Relaxed structures: PbMg2Se2Te

In PbMg2Se2Te, every Mg atom was replaced by Ge or Cd. Each began in the structure of PbMg2Se2Te, and the atoms and the lattice relaxed within its symmetry.

PbMg2Se2Te (P3m1), relaxed in SCAN (VASP):
{"group": "P3m1", "cell": {"a": 4.098, "c": 10.313}, "sites": [["Mg", "1a", 0, 0, 0.3387], ["Mg", "1c", "2/3", "1/3", 0.6365], ["Pb", "1b", "1/3", "2/3", 0.0114], ["Se", "1b", "1/3", "2/3", 0.4976], ["Se", "1c", "2/3", "1/3", 0.2062], ["Te", "1a", 0, 0, 0.8096]]}

PbMg2Se2Te (P3m1), relaxed in rMS-RPBEl (VASP):
{"group": "P3m1", "cell": {"a": 4.137, "c": 10.382}, "sites": [["Mg", "1a", 0, 0, 0.3383], ["Mg", "1c", "2/3", "1/3", 0.6375], ["Pb", "1b", "1/3", "2/3", 0.0107], ["Se", "1b", "1/3", "2/3", 0.4978], ["Se", "1c", "2/3", "1/3", 0.2048], ["Te", "1a", 0, 0, 0.8108]]}

PbMg2Se2Te (P3m1), relaxed in r2SCAN0 (VASP):
{"group": "P3m1", "cell": {"a": 4.087, "c": 10.299}, "sites": [["Mg", "1a", 0, 0, 0.3396], ["Mg", "1c", "2/3", "1/3", 0.6366], ["Pb", "1b", "1/3", "2/3", 0.0115], ["Se", "1b", "1/3", "2/3", 0.4973], ["Se", "1c", "2/3", "1/3", 0.2058], ["Te", "1a", 0, 0, 0.8092]]}

PbGe2Se2Te (P3m1), relaxed in PBEsol (VASP):
{"group": "P3m1", "cell": {"a": 4.118, "c": 10.334}, "sites": [["Ge", "1a", 0, 0, 0.3526], ["Ge", "1c", "2/3", "1/3", 0.6475], ["Pb", "1b", "1/3", "2/3", 0.0238], ["Se", "1b", "1/3", "2/3", 0.485], ["Se", "1c", "2/3", "1/3", 0.1899], ["Te", "1a", 0, 0, 0.8012]]}

PbGe2Se2Te (P3m1), relaxed in LDA (GPAW):
{"group": "P3m1", "cell": {"a": 4.077, "c": 10.217}, "sites": [["Ge", "1a", 0, 0, 0.3519], ["Ge", "1c", "2/3", "1/3", 0.6474], ["Pb", "1b", "1/3", "2/3", 0.0231], ["Se", "1b", "1/3", "2/3", 0.4855], ["Se", "1c", "2/3", "1/3", 0.1902], ["Te", "1a", 0, 0, 0.8019]]}

PbGe2Se2Te (P3m1), relaxed in SCAN (VASP):
{"group": "P3m1", "cell": {"a": 4.145, "c": 10.652}, "sites": [["Ge", "1a", 0, 0, 0.3565], ["Ge", "1c", "2/3", "1/3", 0.654], ["Pb", "1b", "1/3", "2/3", 0.0289], ["Se", "1b", "1/3", "2/3", 0.4799], ["Se", "1c", "2/3", "1/3", 0.1827], ["Te", "1a", 0, 0, 0.798]]}

PbGe2Se2Te (P3m1), relaxed in rMS-RPBEl (VASP):
{"group": "P3m1", "cell": {"a": 4.154, "c": 10.603}, "sites": [["Ge", "1a", 0, 0, 0.3555], ["Ge", "1c", "2/3", "1/3", 0.6527], ["Pb", "1b", "1/3", "2/3", 0.0264], ["Se", "1b", "1/3", "2/3", 0.4818], ["Se", "1c", "2/3", "1/3", 0.1847], ["Te", "1a", 0, 0, 0.799]]}

PbGe2Se2Te (P3m1), relaxed in r2SCAN0 (VASP):
{"group": "P3m1", "cell": {"a": 4.105, "c": 11.124}, "sites": [["Ge", "1a", 0, 0, 0.3616], ["Ge", "1c", "2/3", "1/3", 0.6599], ["Pb", "1b", "1/3", "2/3", 0.0356], ["Se", "1b", "1/3", "2/3", 0.4736], ["Se", "1c", "2/3", "1/3", 0.1764], ["Te", "1a", 0, 0, 0.7928]]}

PbCd2Se2Te (P3m1), unstable to distortion according to a learned potential, relaxed in SCAN (VASP):
{"group": "P3m1", "cell": {"a": 4.195, "c": 10.368}, "sites": [["Cd", "1a", 0, 0, 0.3376], ["Cd", "1c", "2/3", "1/3", 0.6405], ["Pb", "1b", "1/3", "2/3", 0.0124], ["Se", "1b", "1/3", "2/3", 0.4962], ["Se", "1c", "2/3", "1/3", 0.1969], ["Te", "1a", 0, 0, 0.8162]]}

PbCd2Se2Te (P3m1), unstable to distortion according to a learned potential, relaxed in rMS-RPBEl (VASP):
{"group": "P3m1", "cell": {"a": 4.234, "c": 10.409}, "sites": [["Cd", "1a", 0, 0, 0.3377], ["Cd", "1c", "2/3", "1/3", 0.6436], ["Pb", "1b", "1/3", "2/3", 0.0119], ["Se", "1b", "1/3", "2/3", 0.496], ["Se", "1c", "2/3", "1/3", 0.1946], ["Te", "1a", 0, 0, 0.8162]]}

PbCd2Se2Te (P3m1), held on the lattice of PbMg2Se2Te, relaxed in r2SCAN (VASP):
{"group": "P3m1", "cell": {"a": 4.109, "c": 10.336}, "sites": [["Cd", "1a", 0, 0, 0.3393], ["Cd", "1c", "2/3", "1/3", 0.6429], ["Pb", "1b", "1/3", "2/3", 0.0133], ["Se", "1b", "1/3", "2/3", 0.4944], ["Se", "1c", "2/3", "1/3", 0.195], ["Te", "1a", 0, 0, 0.815]]}

PbCd2Se2Te (P3m1), held on the lattice of PbMg2Se2Te, relaxed in PBEsol (VASP):
{"group": "P3m1", "cell": {"a": 4.085, "c": 10.229}, "sites": [["Cd", "1a", 0, 0, 0.3395], ["Cd", "1c", "2/3", "1/3", 0.6428], ["Pb", "1b", "1/3", "2/3", 0.0136], ["Se", "1b", "1/3", "2/3", 0.4943], ["Se", "1c", "2/3", "1/3", 0.1951], ["Te", "1a", 0, 0, 0.8147]]}

PbCd2Se2Te (P3m1), held on the lattice of PbMg2Se2Te, relaxed in LDA (GPAW):
{"group": "P3m1", "cell": {"a": 4.043, "c": 10.121}, "sites": [["Cd", "1a", 0, 0, 0.3398], ["Cd", "1c", "2/3", "1/3", 0.6428], ["Pb", "1b", "1/3", "2/3", 0.0134], ["Se", "1b", "1/3", "2/3", 0.4943], ["Se", "1c", "2/3", "1/3", 0.1958], ["Te", "1a", 0, 0, 0.8139]]}

PbCd2Se2Te (P3m1), held on the lattice of PbMg2Se2Te, relaxed in SCAN (VASP):
{"group": "P3m1", "cell": {"a": 4.098, "c": 10.311}, "sites": [["Cd", "1a", 0, 0, 0.3384], ["Cd", "1c", "2/3", "1/3", 0.6432], ["Pb", "1b", "1/3", "2/3", 0.0129], ["Se", "1b", "1/3", "2/3", 0.4949], ["Se", "1c", "2/3", "1/3", 0.195], ["Te", "1a", 0, 0, 0.8155]]}

PbCd2Se2Te (P3m1), held on the lattice of PbMg2Se2Te, relaxed in rMS-RPBEl (VASP):
{"group": "P3m1", "cell": {"a": 4.138, "c": 10.381}, "sites": [["Cd", "1a", 0, 0, 0.3391], ["Cd", "1c", "2/3", "1/3", 0.6437], ["Pb", "1b", "1/3", "2/3", 0.0122], ["Se", "1b", "1/3", "2/3", 0.4952], ["Se", "1c", "2/3", "1/3", 0.1942], ["Te", "1a", 0, 0, 0.8156]]}
